Crystal record: LaYCo2Ge4 (Immm)

The starting structure is that of TmLaIr2Ge4 (Immm), with Ir replaced by Co, and Tm replaced by Y.

VASP relaxed the atoms and the lattice in PBE, with PBE PAW potentials (Co, Ge_d, Y_sv, La), a 520 eV cutoff, Gaussian smearing of 0.1 eV and 6×6×6 k-points along the computed cell's own vectors. The spins are collinear and spin–orbit coupling is left out, so no moment has an orbital part. An atom's moment is the part within a sphere round it, so the atoms' moments needn't add up to the cell's.

Computing times, on virtual CPUs of a shared server
Method | k-points | Work | Runs | Total CPU time
PBE (VASP) | 6×6×6 | 1 cell of 16 atoms, relaxed | 4 | 8 h
A total includes any relaxation, mostly from another method's geometry, and further runs for band edges, spin states, other properties or references, whose cells and meshes can differ.

The PBE formation energy is against the pure elements, each relaxed by the same method, and has no fitted corrections. In a test on known compounds, such values lay typically 0.05 eV per atom from measured enthalpies, and over 0.18 in one case of ten. It doesn't show whether the crystal is stable against other compounds.

The crystal is orthorhombic (Immm). Its 16-atom cell in POSCAR format:
LaYCo2Ge4
1.0
-4.2336 0 0
0 8.7518 0
2.1168 -4.3759 -7.9684
Co Ge Y La
4 8 2 2
Direct
0.3505 0.0988 0.7009
0.6495 0.9012 0.2991
0.3505 0.6022 0.7009
0.6495 0.3978 0.2991
0.8017 0.642 0.6034
0.1983 0.358 0.3966
0.1983 0.0386 0.3966
0.8017 0.9614 0.6034
0.5866 0.0866 0.1731
0.5817 0.5817 0.1634
0.4134 0.9134 0.8269
0.4183 0.4183 0.8366
0.2081 0.7081 0.4162
0.7919 0.2919 0.5838
0 0.2596 0
0 0.7404 0

Spin moments in μB, in the same order of atoms:
PBE: 0.00 0.00 0.00 0.00 0.00 0.00 0.00 0.00 0.00 0.00 0.00 0.00 0.00 0.00 0.00 0.00

Property | Method and value
Net spin moment of the 16-atom cell | PBE gives 0.00 μB
Formation energy | PBE gives −0.666 eV/atom
Volume | PBE gives 18.45 Å³ per atom

In PBE the state given has no atom with a moment of 0.1 μB or more, and no gap or one of under 0.1 eV. Its spins started with sizes of 2.5 μB on Co. The crystal was first relaxed from a start with parallel spins, and two other patterns of signs were then tried at that geometry. Both ended with much the same moments as the first. An order that wasn't tried may lie lower. The relaxation kept the symmetry of the atoms and their starting spins. Any distortions of under 0.02 Å were then averaged out.